Rb4HI3 (Pm-3m)

This crystal was derived from RbI (Fm-3m) by replacing 25% of the I by H in an ordered pattern.

How was it computed?
r2SCAN: meta-GGA DFT (VASP), gave the structure
HSE06: hybrid DFT (Quantum ESPRESSO), at the r2SCAN geometry
PBEsol: plane-wave DFT (VASP), relaxed for itself

Computing times, on virtual CPUs of a shared Intel Xeon server
Method | k-points | One run
r2SCAN (VASP) | 4×4×4 | not given
PBEsol (VASP) | 4×4×4 | not given
mTASK (VASP) | 4×4×4 | not given
HSE06 (Quantum ESPRESSO) | 2×2×2 | 3.7 min on 8 CPUs
DD-PBE0 (VASP) | 2×2×2 | not given
One run is the wall time to compute the 8-atom cell from scratch, at fixed geometry with those k-points, plus any analysis of its bands, orbitals and charges, which differs between methods. One run of DD-PBE0 (VASP) leaves out the run for its permittivity.

A machine-learned potential finds that this structure, once disturbed, distorts and gains at least 25 meV per atom. Spin-orbit coupling is left out of the properties listed below, though the crystal holds I. The formation energy's elemental references include the I2 molecule.

Where are the atoms?
The crystal is cubic (Pm-3m). Its primitive cell in POSCAR format:
Rb4HI3
1.0
-7.2624 0 0
0 0 -7.2624
0 -7.2624 0
Rb H I
4 1 3
Direct
0 0 0
0 0.5 0.5
0.5 0 0.5
0.5 0.5 0
0.5 0.5 0.5
0.5 0 0
0 0.5 0
0 0 0.5

What does the calculation predict?
Property | r2SCAN | HSE06 | PBEsol
Band gap (eV) | 3.18 | 3.55 | 2.63
Formation energy (eV/atom) | −1.386 | n/a | −1.216
Volume per atom (Å³) | 47.88 | n/a | 45.88
Bulk modulus (GPa) | n/a | n/a | 11
Harmonic-mean electron mass (m_e) | 0.607 | n/a | 0.560
Harmonic-mean hole mass (m_e) | n/a | n/a | 5.32

In r2SCAN the gap is indirect; the valence edge is mainly H s. mTASK in the program VASP disagrees on the band gap, giving 6.44 eV. The hybrid DD-PBE0 in the program VASP disagrees on the band gap, giving 5.01 eV.

What is known of its stability?
At 0 K, PBEsol finds it unstable, with imaginary vibration at the zone centre (down to 90i cm⁻¹).